Relaxed structures: Cu6Zn6In

One point defect at a time was put into Cu6Zn6In: Cu vacancy (site 2 of 2); Zn vacancy (site 1 of 3); Cu-on-Zn antisite (site 3 of 3). The perfect cell has 26 atoms. Its lattice was held, and the atoms relaxed.

Cu6Zn6In (C2/m), relaxed in r2SCAN:
{"group": "C2/m", "cell": {"a": 9.748, "b": 8.541, "c": 4.927, "beta": 120.36}, "sites": [["Cu", "4e", 0.25, 0.25, 0], ["Cu", "4f", 0.25, 0.25, 0.5], ["Cu", "4i", 0.229, 0, 0.2288], ["In", "2c", 0, 0, 0.5], ["Zn", "4g", 0, 0.2011, 0], ["Zn", "4h", 0, 0.3498, 0.5], ["Zn", "4i", 0.1565, 0.5, 0.1563]]}

Cu6Zn6In (C2/m), relaxed in PBEsol:
{"group": "C2/m", "cell": {"a": 9.713, "b": 8.506, "c": 4.912, "beta": 120.38}, "sites": [["Cu", "4e", 0.25, 0.25, 0], ["Cu", "4f", 0.25, 0.25, 0.5], ["Cu", "4i", 0.2303, 0, 0.2302], ["In", "2c", 0, 0, 0.5], ["Zn", "4g", 0, 0.1991, 0], ["Zn", "4h", 0, 0.3492, 0.5], ["Zn", "4i", 0.1567, 0.5, 0.1566]]}

A neutral Cu vacancy (site 2 of 2) in Cu6Zn6In (C2/m), 26-atom cell, relaxed in r2SCAN:
25
Lattice="-2.4636 4.2056 4.2707 2.4636 -4.2056 4.2707 7.3909 4.2056 4.2707" pbc="T T T"
Zn 0.073 0.071 1.753
Cu 3.644 2.073 2.12
Zn 2.449 0.024 2.995
Zn 0.046 1.343 4.219
Cu 2.43 2.295 4.242
Cu 2.497 -2.295 4.3
Zn 4.889 1.307 4.261
In 0 4.206 4.271
In 4.927 4.206 4.271
Zn 2.478 -0.024 5.546
Zn 2.468 4.205 5.979
Cu 1.283 -2.073 6.422
Cu -1.231 2.106 6.395
Cu 1.232 2.103 6.406
Cu 3.695 2.1 6.417
Cu 6.159 2.103 6.406
Cu 3.695 6.308 6.406
Zn 4.854 -0.071 6.789
Zn 4.962 4.217 7.247
Cu 4.939 1.938 8.541
Cu 4.916 6.473 8.542
Zn 2.418 2.863 8.594
Zn 7.429 2.899 8.551
Zn 4.892 4.194 9.836
Zn 7.386 4.206 11.104

A neutral Cu vacancy (site 2 of 2) in Cu6Zn6In (C2/m), 26-atom cell, relaxed in PBEsol:
25
Lattice="-2.456 4.1894 4.2531 2.456 -4.1894 4.2531 7.3679 4.1894 4.2531" pbc="T T T"
Zn 0.073 0.072 1.733
Cu 3.633 2.064 2.11
Zn 2.436 0.026 2.977
Zn 0.046 1.336 4.2
Zn 4.879 1.306 4.243
Cu 2.424 2.274 4.225
Cu 2.488 -2.274 4.282
In 0 4.189 4.253
In 4.912 4.189 4.253
Zn 2.476 -0.026 5.529
Zn 2.46 4.188 5.938
Cu 1.279 -2.064 6.396
Cu -1.227 2.099 6.369
Cu 1.228 2.095 6.38
Cu 3.683 2.091 6.39
Cu 6.14 2.095 6.38
Cu 3.684 6.284 6.38
Zn 4.839 -0.072 6.774
Zn 4.944 4.2 7.213
Cu 4.921 1.937 8.506
Zn 7.401 2.884 8.517
Cu 4.903 6.442 8.507
Zn 2.41 2.853 8.56
Zn 4.88 4.179 9.8
Zn 7.364 4.191 11.074

A neutral Zn vacancy (site 1 of 3) in Cu6Zn6In (C2/m), 26-atom cell, relaxed in r2SCAN:
25
Lattice="-2.4636 4.2056 4.2707 2.4636 -4.2056 4.2707 7.3909 4.2056 4.2707" pbc="T T T"
Zn 0.025 0.054 1.602
Zn 2.441 0.063 2.946
Cu 2.449 -2.153 4.271
Zn 4.937 1.278 4.271
Cu 2.512 2.25 4.271
In -0.012 3.269 4.271
Zn 2.441 0.063 5.596
Zn 2.43 4.249 5.894
Cu 3.699 -2.062 6.394
Cu 6.179 -2.057 6.422
Cu 1.235 2.143 6.418
Cu 3.715 2.148 6.39
Cu 6.165 2.139 6.421
Cu 8.595 2.144 6.456
Zn 4.894 0.043 6.918
Zn 0.025 0.054 6.94
Zn 4.953 4.253 7.238
In 7.372 0.077 8.541
Cu 4.962 2.045 8.541
Zn 2.491 2.608 8.541
Zn 7.375 3.154 8.541
Cu 4.877 6.436 8.541
Zn 4.953 4.253 9.845
Cu 8.595 2.144 10.627
Cu 6.165 2.139 10.662

A neutral Zn vacancy (site 1 of 3) in Cu6Zn6In (C2/m), 26-atom cell, relaxed in PBEsol (doubtful: a reported test of magnetic order or of stability may not show what is said of it):
25
Lattice="-2.456 4.1894 4.2531 2.456 -4.1894 4.2531 7.3679 4.1894 4.2531" pbc="T T T"
Zn 0.02 0.052 1.597
Zn 2.435 0.059 2.937
Cu 2.438 -2.151 4.253
Zn 4.921 1.261 4.253
Cu 2.497 2.238 4.253
In -0.008 3.331 4.253
Zn 2.435 0.059 5.57
Zn 2.427 4.229 5.869
Cu 3.682 -2.057 6.376
Cu 6.16 -2.051 6.397
Cu 1.226 2.132 6.383
Cu 3.704 2.138 6.362
Cu 6.147 2.129 6.392
Cu 8.571 2.134 6.42
Zn 4.883 0.04 6.89
Zn 0.02 0.052 6.91
Zn 4.937 4.233 7.207
In 7.35 0.076 8.506
Cu 4.946 2.031 8.506
Zn 2.478 2.593 8.506
Zn 7.356 3.146 8.506
Cu 4.872 6.411 8.506
Zn 4.937 4.233 9.806
Cu 6.147 2.129 10.621
Cu 8.571 2.134 10.592

A neutral Cu-on-Zn antisite (site 3 of 3) in Cu6Zn6In (C2/m), 26-atom cell, relaxed in r2SCAN:
26
Lattice="-2.4636 4.2056 4.2707 2.4636 -4.2056 4.2707 7.3909 4.2056 4.2707" pbc="T T T"
Zn 0.048 -0.007 1.755
Cu -1.225 2.091 2.134
Cu 2.464 0 2.994
Zn 4.884 1.322 4.25
Cu 2.463 -2.306 4.268
Zn 0.041 1.305 4.251
Cu 2.464 2.306 4.268
In 0 4.206 4.343
In 4.927 4.206 4.297
Zn 2.464 0 5.496
Zn 2.415 4.213 6.026
Cu 3.699 -2.09 6.403
Cu 6.143 -2.085 6.389
Cu -1.216 2.085 6.389
Cu 1.228 2.089 6.403
Cu 3.689 2.114 6.405
Cu 6.154 2.109 6.391
Zn 0.017 -0.014 6.838
Zn 4.911 0.014 6.838
Zn 4.927 4.206 7.265
Cu 4.928 1.94 8.538
Zn 2.423 2.901 8.521
Zn 7.434 2.884 8.52
Cu 4.927 6.471 8.538
Zn 4.927 4.206 9.838
Cu 6.164 2.097 10.661

A neutral Cu-on-Zn antisite (site 3 of 3) in Cu6Zn6In (C2/m), 26-atom cell, relaxed in PBEsol:
26
Lattice="-2.456 4.1894 4.2531 2.456 -4.1894 4.2531 7.3679 4.1894 4.2531" pbc="T T T"
Zn 0.047 -0.006 1.731
Cu -1.222 2.085 2.126
Cu 2.456 0 2.972
Zn 0.038 1.301 4.234
Zn 4.872 1.317 4.232
Cu 2.454 -2.282 4.251
Cu 2.458 2.282 4.251
In 0 4.189 4.322
In 4.912 4.189 4.277
Zn 2.456 0 5.48
Zn 2.409 4.196 5.985
Cu 3.688 -2.081 6.377
Cu 6.125 -2.078 6.363
Cu -1.213 2.078 6.363
Cu 1.224 2.081 6.377
Cu 3.678 2.105 6.379
Cu 6.135 2.1 6.365
Zn 0.015 -0.013 6.827
Zn 4.896 0.013 6.827
Zn 4.912 4.189 7.229
Cu 4.913 1.942 8.503
Zn 2.418 2.888 8.487
Zn 7.408 2.872 8.486
Cu 4.91 6.437 8.503
Zn 4.912 4.189 9.801
Cu 6.145 2.089 10.618
